Relaxed structures: Cu2HfP2

Films of Cu2HfP2 with (0001) faces were cut to different thicknesses. Each has the bulk's composition, and bare surfaces. Indices refer to the conventional cell of the ordered crystal (P-3m1). The in-plane lattice was held at the bulk's, and all atoms relaxed.

The (0001) surface of Cu2HfP2 (P-3m1), 6.1 Å film, relaxed in PBEsol (GPAW):
5
Lattice="3.7697 0 0 -1.8849 3.2647 0 0 0 17.3983" pbc="T T F"
Cu 1.885 1.088 6.827
P 0 2.176 7.122
Hf 0 0 8.699
P 1.885 1.088 10.277
Cu 0 2.176 10.571

The (0001) surface of Cu2HfP2 (P-3m1), 12.2 Å film, relaxed in PBEsol (GPAW):
10
Lattice="3.7697 0 0 -1.8849 3.2647 0 0 0 23.4823" pbc="T T F"
Cu 1.885 1.088 6.859
P 0 2.176 7.105
Hf 0 0 8.708
P 1.885 1.088 10.203
Cu 0 2.176 10.9
Cu 1.885 1.088 12.583
P 0 2.176 13.279
Hf 0 0 14.774
P 1.885 1.088 16.377
Cu 0 2.176 16.624

The (0001) surface of Cu2HfP2 (P-3m1), 18.3 Å film, relaxed in PBEsol (GPAW):
15
Lattice="3.7697 0 0 -1.8849 3.2647 0 0 0 29.5663" pbc="T T F"
Cu 1.885 1.088 6.869
P 0 2.176 7.106
Hf 0 0 8.709
P 1.885 1.088 10.206
Cu 0 2.176 10.896
Cu 1.885 1.088 12.585
P 0 2.176 13.275
Hf 0 0 14.783
P 1.885 1.088 16.292
Cu 0 2.176 16.982
Cu 1.885 1.088 18.67
P 0 2.176 19.361
Hf 0 0 20.857
P 1.885 1.088 22.46
Cu 0 2.176 22.697
